Relaxed structures: Mo3Si

In Mo3Si, one Si atom in 8 was replaced by In, Sn or Sb. All runs used one cell of 32 atoms, in which the atoms and the lattice relaxed.

Mo3Si (Pm-3n), relaxed in r2SCAN+D3(BJ)-ATM:
{"group": "Pm-3n", "cell": {"a": 4.872}, "sites": [["Mo", "6d", 0, 0.25, 0.5], ["Si", "2a", 0, 0, 0]]}

In substituting for Si in Mo3Si (Pm-3n), 1 in 8, relaxed in r2SCAN:
{"group": "Im-3", "cell": {"a": 9.823}, "sites": [["In", "2a", 0, 0, 0], ["Mo", "24g", 0, 0.1271, 0.2566], ["Mo", "24g", 0, 0.375, 0.2501], ["Si", "6b", 0, 0, 0.5], ["Si", "8c", 0.25, 0.25, 0.25]]}

In substituting for Si in Mo3Si (Pm-3n), 1 in 8, relaxed in PBEsol:
{"group": "Im-3", "cell": {"a": 9.774}, "sites": [["In", "2a", 0, 0, 0], ["Mo", "24g", 0, 0.1269, 0.2565], ["Mo", "24g", 0, 0.3751, 0.2501], ["Si", "6b", 0, 0, 0.5], ["Si", "8c", 0.25, 0.25, 0.25]]}

In substituting for Si in Mo3Si (Pm-3n), 1 in 8, relaxed in r2SCAN+D3(BJ)-ATM:
{"group": "Im-3", "cell": {"a": 9.797}, "sites": [["In", "2a", 0, 0, 0], ["Mo", "24g", 0, 0.127, 0.2566], ["Mo", "24g", 0, 0.375, 0.2501], ["Si", "6b", 0, 0, 0.5], ["Si", "8c", 0.25, 0.25, 0.25]]}

Sn substituting for Si in Mo3Si (Pm-3n), 1 in 8, relaxed in r2SCAN:
{"group": "Im-3", "cell": {"a": 9.825}, "sites": [["Mo", "24g", 0, 0.1272, 0.2566], ["Mo", "24g", 0, 0.3752, 0.2501], ["Si", "6b", 0, 0, 0.5], ["Si", "8c", 0.25, 0.25, 0.25], ["Sn", "2a", 0, 0, 0]]}

Sn substituting for Si in Mo3Si (Pm-3n), 1 in 8, relaxed in PBEsol:
{"group": "Im-3", "cell": {"a": 9.776}, "sites": [["Mo", "24g", 0, 0.127, 0.2565], ["Mo", "24g", 0, 0.3752, 0.2501], ["Si", "6b", 0, 0, 0.5], ["Si", "8c", 0.25, 0.25, 0.25], ["Sn", "2a", 0, 0, 0]]}

Sn substituting for Si in Mo3Si (Pm-3n), 1 in 8, relaxed in r2SCAN+D3(BJ)-ATM:
{"group": "Im-3", "cell": {"a": 9.799}, "sites": [["Mo", "24g", 0, 0.1271, 0.2566], ["Mo", "24g", 0, 0.3752, 0.2501], ["Si", "6b", 0, 0, 0.5], ["Si", "8c", 0.25, 0.25, 0.25], ["Sn", "2a", 0, 0, 0]]}

Sb substituting for Si in Mo3Si (Pm-3n), 1 in 8, relaxed in r2SCAN:
{"group": "Im-3", "cell": {"a": 9.825}, "sites": [["Mo", "24g", 0, 0.1272, 0.2565], ["Mo", "24g", 0, 0.3753, 0.2502], ["Sb", "2a", 0, 0, 0], ["Si", "6b", 0, 0, 0.5], ["Si", "8c", 0.25, 0.25, 0.25]]}

Sb substituting for Si in Mo3Si (Pm-3n), 1 in 8, relaxed in PBEsol:
{"group": "Im-3", "cell": {"a": 9.776}, "sites": [["Mo", "24g", 0, 0.127, 0.2564], ["Mo", "24g", 0, 0.3753, 0.2502], ["Sb", "2a", 0, 0, 0], ["Si", "6b", 0, 0, 0.5], ["Si", "8c", 0.25, 0.25, 0.25]]}

Sb substituting for Si in Mo3Si (Pm-3n), 1 in 8, relaxed in r2SCAN+D3(BJ)-ATM:
{"group": "Im-3", "cell": {"a": 9.799}, "sites": [["Mo", "24g", 0, 0.1271, 0.2564], ["Mo", "24g", 0, 0.3754, 0.2502], ["Sb", "2a", 0, 0, 0], ["Si", "6b", 0, 0, 0.5], ["Si", "8c", 0.25, 0.25, 0.25]]}
